Crystal record: Au2BiScO4 (P-3m1)

Au2BiScO4 was built from Ag2BiGaO4 (P-3m1; itself made from AgGaO2 by substitution) by replacing Ag by Au, then replacing Ga by Sc.

VASP relaxed the cell in r2SCAN, with PBE PAW potentials (O, Sc_sv, Au, Bi_d), a 520 eV cutoff, Gaussian smearing of 0.02 eV. That geometry also served for the hybrid HSE06 (VASP). A copy was also relaxed with PBEsol (VASP).

Computing times, on virtual CPUs of a shared AMD EPYC server
Method | k-points | One run
r2SCAN (VASP) | 9×9×2 | 4.4 min on 1 CPU
PBEsol (VASP) | 9×9×2 | 2.4 min on 1 CPU
mBJ (VASP) | 9×9×2 | 5.1 min on 1 CPU
HSE06 (VASP) | 5×5×1 | 7.4 min on 2 CPUs
One run is the wall time to compute the 8-atom cell from scratch, at fixed geometry with those k-points, plus any analysis of its bands, orbitals and charges, which differs between methods.

A machine-learned potential finds that this structure, once disturbed, distorts and gains at least 8 meV per atom. Spin-orbit coupling is left out of the properties listed below, though the crystal holds Bi.

The crystal is trigonal (P-3m1). Its primitive cell in JSON:
{"lattice_angstrom": [[3.4404, 0.0, 0.0], [-1.7202, 2.9795, 0.0], [0.0, 0.0, 12.4604]], "species": ["O", "O", "O", "O", "Sc", "Au", "Au", "Bi"], "fractional": [[0.3333, 0.6667, 0.4268], [0.6667, 0.3333, 0.8991], [0.3333, 0.6667, 0.1009], [0.6667, 0.3333, 0.5732], [0.0, 0.0, 0.5], [0.6667, 0.3333, 0.7358], [0.3333, 0.6667, 0.2642], [0.0, 0.0, 0.0]]}

Property | Method and value
Band gap (eV) | r2SCAN gives 1.47, HSE06 gives 2.23, PBEsol gives 1.08
Formation energy (eV/atom) | r2SCAN gives −1.540, PBEsol gives −1.437
Volume per atom (Å³) | r2SCAN gives 15.97, PBEsol gives 15.63
Harmonic-mean electron mass (m_e) | r2SCAN gives 0.515, PBEsol gives 0.487

In r2SCAN the gap is indirect; the valence edge is mainly O p and Au d; the conduction edge is mainly Bi p.

At 0 K, the machine-learned potential MACE-MPA-0 finds a vibration that is very soft or unstable.